Relaxed structures: Sr5O4

Films of Sr5O4 were cut with (001), (100) or (101) faces. Each has the bulk's composition, and bare surfaces. The in-plane lattice was held at the bulk's, and all atoms relaxed.

Sr5O4 (I4/m), relaxed in r2SCAN+D3(BJ)-ATM:
{"group": "I4/m", "cell": {"a": 8.295, "c": 5.218}, "sites": [["O", "8h", 0.1013, 0.3015, 0], ["Sr", "2a", 0, 0, 0], ["Sr", "8h", 0.1093, 0.3107, 0.5]]}

The (001) surface of Sr5O4 (I4/m), 10.4 Å film, relaxed in r2SCAN:
36
Lattice="8.325 0 0 0 8.325 0 0 0 20.7881" pbc="T T F"
Sr 4.163 4.163 6.404
Sr 5.699 0.947 6.457
Sr 0.947 2.626 6.457
Sr 7.378 5.699 6.457
Sr 2.626 7.378 6.457
O 3.342 1.698 6.637
O 6.627 3.342 6.637
O 1.698 4.983 6.637
O 4.983 6.627 6.637
Sr 0 0 9.05
O 5.843 0.832 9.026
O 0.832 2.482 9.026
O 7.493 5.843 9.026
O 2.482 7.493 9.026
Sr 3.252 1.578 9.084
Sr 6.747 3.252 9.084
Sr 1.578 5.073 9.084
Sr 5.073 6.747 9.084
Sr 5.741 0.91 11.704
Sr 0.91 2.584 11.704
Sr 4.163 4.163 11.738
Sr 7.415 5.741 11.704
Sr 2.584 7.415 11.704
O 3.33 1.68 11.762
O 6.645 3.33 11.762
O 1.68 4.995 11.762
O 4.995 6.645 11.762
O 5.861 0.821 14.151
O 0.821 2.464 14.151
O 7.505 5.861 14.151
O 2.464 7.505 14.151
Sr 3.215 1.537 14.331
Sr 6.788 3.215 14.331
Sr 1.537 5.11 14.331
Sr 5.11 6.788 14.331
Sr 0 0 14.384

The (001) surface of Sr5O4 (I4/m), 10.4 Å film, relaxed in PBEsol:
36
Lattice="8.2533 0 0 0 8.2533 0 0 0 20.7881" pbc="T T F"
Sr 4.127 4.127 6.419
Sr 5.652 0.941 6.483
Sr 0.941 2.601 6.483
Sr 7.313 5.652 6.483
Sr 2.601 7.313 6.483
O 3.312 1.685 6.664
O 6.568 3.312 6.664
O 1.685 4.941 6.664
O 4.941 6.568 6.664
Sr 0 0 9.05
O 5.792 0.825 9.028
O 0.825 2.462 9.028
O 7.428 5.792 9.028
O 2.462 7.428 9.028
Sr 3.224 1.566 9.089
Sr 6.687 3.224 9.089
Sr 1.566 5.029 9.089
Sr 5.029 6.687 9.089
Sr 5.693 0.902 11.699
Sr 0.902 2.56 11.699
Sr 4.127 4.127 11.738
Sr 7.351 5.693 11.699
Sr 2.56 7.351 11.699
O 3.302 1.665 11.76
O 6.588 3.302 11.76
O 1.665 4.951 11.76
O 4.951 6.588 11.76
O 5.812 0.814 14.124
O 0.814 2.441 14.124
O 7.439 5.812 14.124
O 2.441 7.439 14.124
Sr 3.186 1.526 14.305
Sr 6.728 3.186 14.305
Sr 1.526 5.067 14.305
Sr 5.067 6.728 14.305
Sr 0 0 14.37

The (001) surface of Sr5O4 (I4/m), 10.4 Å film, relaxed in r2SCAN+D3(BJ)-ATM:
36
Lattice="8.2958 0 0 0 8.2958 0 0 0 20.7881" pbc="T T F"
Sr 4.148 4.148 6.408
Sr 5.683 0.936 6.462
Sr 0.936 2.613 6.462
Sr 7.36 5.683 6.462
Sr 2.613 7.36 6.462
O 3.327 1.688 6.642
O 6.608 3.327 6.642
O 1.688 4.968 6.642
O 4.968 6.608 6.642
O 5.822 0.83 9.031
O 0.83 2.474 9.031
O 7.466 5.822 9.031
O 2.474 7.466 9.031
Sr 0 0 9.055
Sr 3.245 1.576 9.088
Sr 6.72 3.245 9.088
Sr 1.576 5.051 9.088
Sr 5.051 6.72 9.088
Sr 5.724 0.903 11.7
Sr 0.903 2.572 11.7
Sr 4.148 4.148 11.733
Sr 7.392 5.724 11.7
Sr 2.572 7.392 11.7
O 3.318 1.674 11.757
O 6.622 3.318 11.757
O 1.674 4.978 11.757
O 4.978 6.622 11.757
O 5.835 0.821 14.146
O 0.821 2.46 14.146
O 7.475 5.835 14.146
O 2.46 7.475 14.146
Sr 3.212 1.535 14.326
Sr 6.761 3.212 14.326
Sr 1.535 5.084 14.326
Sr 5.084 6.761 14.326
Sr 0 0 14.38

The (100) surface of Sr5O4 (I4/m), 8.2 Å film, relaxed in r2SCAN:
18
Lattice="5.2354 0 0 0 8.325 0 0 0 20.4073" pbc="T T F"
Sr 2.618 7.672 6.556
O 0 7.823 6.776
Sr 0 1.724 7.196
O 2.618 1.659 7.441
Sr 2.618 4.123 8.144
O 2.618 6.655 8.808
Sr 0 6.784 8.909
Sr 2.618 0.886 9.706
O 0 0.846 9.911
O 2.618 3.317 10.497
Sr 0 3.277 10.701
Sr 2.618 5.704 11.498
O 0 5.832 11.599
Sr 0 0.039 12.263
O 0 2.503 12.967
Sr 2.618 2.438 13.212
O 2.618 4.665 13.632
Sr 0 4.816 13.851

The (100) surface of Sr5O4 (I4/m), 8.2 Å film, relaxed in PBEsol:
18
Lattice="5.1974 0 0 0 8.2533 0 0 0 20.4073" pbc="T T F"
Sr 2.599 7.612 6.572
O 0 7.764 6.802
Sr 0 1.726 7.185
O 2.599 1.655 7.451
Sr 2.599 4.1 8.16
O 2.599 6.602 8.796
Sr 0 6.736 8.916
Sr 2.599 0.887 9.703
O 0 0.829 9.928
O 2.599 3.298 10.479
Sr 0 3.24 10.704
Sr 2.599 5.644 11.492
O 0 5.777 11.611
Sr 0 0.026 12.247
O 0 2.472 12.956
Sr 2.599 2.401 13.222
O 2.599 4.616 13.605
Sr 0 4.767 13.836

The (100) surface of Sr5O4 (I4/m), 8.2 Å film, relaxed in r2SCAN+D3(BJ)-ATM:
18
Lattice="5.2177 0 0 0 8.2958 0 0 0 20.4073" pbc="T T F"
Sr 2.609 7.638 6.557
O 0 7.79 6.783
Sr 0 1.721 7.193
O 2.609 1.654 7.444
Sr 2.609 4.11 8.146
O 2.609 6.628 8.818
Sr 0 6.757 8.919
Sr 2.609 0.881 9.707
O 0 0.842 9.913
O 2.609 3.306 10.494
Sr 0 3.267 10.7
Sr 2.609 5.687 11.489
O 0 5.816 11.589
Sr 0 0.038 12.262
O 0 2.494 12.963
Sr 2.609 2.426 13.214
O 2.609 4.654 13.625
Sr 0 4.806 13.85

The (101) surface of Sr5O4 (I4/m), 8.8 Å film, relaxed in r2SCAN:
18
Lattice="6.4425 0.0007 0 -1.0643 6.3539 0 0 0 20.8245" pbc="T T F"
Sr 1.557 2.313 6.555
Sr 5.279 5.031 7.318
O 3.34 3.643 7.356
O 2.145 0.504 7.972
Sr 4.446 1.709 8.145
O 0.105 3.25 8.524
Sr 2.11 4.874 8.985
O 4.399 6.097 9.457
Sr 1.007 1.223 9.971
Sr 5.489 4.186 10.853
O 1.032 5.666 11.368
Sr 4.385 0.534 11.84
O -0.051 2.158 12.301
Sr 2.05 3.699 12.679
O 4.351 4.905 12.852
Sr 1.216 0.378 13.506
O 3.156 1.766 13.468
Sr 4.939 3.096 14.269

The (101) surface of Sr5O4 (I4/m), 8.8 Å film, relaxed in PBEsol:
18
Lattice="6.3884 -0.0006 0 -1.0566 6.3004 0 0 0 20.8245" pbc="T T F"
Sr 1.54 2.29 6.587
Sr 5.235 4.98 7.333
O 3.317 3.606 7.38
O 2.155 0.513 8
Sr 4.422 1.684 8.152
O 0.114 3.223 8.525
Sr 2.094 4.829 8.996
O 4.373 6.035 9.457
Sr 1.005 1.212 9.976
Sr 5.435 4.15 10.849
O 1.01 5.627 11.368
Sr 4.346 0.533 11.828
O -0.062 2.14 12.299
Sr 2.019 3.678 12.673
O 4.285 4.849 12.824
O 3.123 1.756 13.444
Sr 1.205 0.382 13.491
Sr 4.9 3.072 14.237

The (101) surface of Sr5O4 (I4/m), 8.8 Å film, relaxed in r2SCAN+D3(BJ)-ATM:
18
Lattice="6.42 0.0006 0 -1.0607 6.3317 0 0 0 20.8245" pbc="T T F"
Sr 1.549 2.307 6.556
Sr 5.272 5.024 7.323
O 3.33 3.634 7.359
O 2.124 0.492 7.969
Sr 4.432 1.703 8.146
O 0.105 3.237 8.53
Sr 2.105 4.854 8.993
O 4.382 6.077 9.462
Sr 1.006 1.222 9.975
Sr 5.467 4.168 10.849
O 1.03 5.644 11.362
Sr 4.368 0.535 11.831
O -0.052 2.153 12.294
Sr 2.041 3.687 12.679
O 4.349 4.898 12.856
Sr 1.201 0.366 13.501
O 3.143 1.756 13.466
Sr 4.924 3.083 14.269
